Relaxed structures: Ho2SbO2

Films of Ho2SbO2 with (101) faces were cut to different thicknesses. Each has the bulk's composition, and bare surfaces. The in-plane lattice was held at the bulk's, and all atoms relaxed.

Ho2SbO2 (I4/mmm), spin-polarized, relaxed in r2SCAN (VASP):
{"group": "I4/mmm", "cell": {"a": 3.839, "c": 13.445}, "sites": [["Ho", "4e", 0, 0, 0.3321], ["O", "4d", 0, 0.5, 0.25], ["Sb", "2a", 0, 0, 0]]}

The (101) surface of Ho2SbO2 (I4/mmm), 3.6 Å film, spin-polarized, relaxed in PBEsol (our DFT code):
5
Lattice="3.7899 0 0 -1.8949 6.8906 0 0 0 15.43" pbc="T T F"
O 0 2.329 6.684
Ho 1.895 1.33 6.963
Sb 1.895 5.848 7.715
Ho 0 3.476 8.467
O 1.895 2.477 8.746
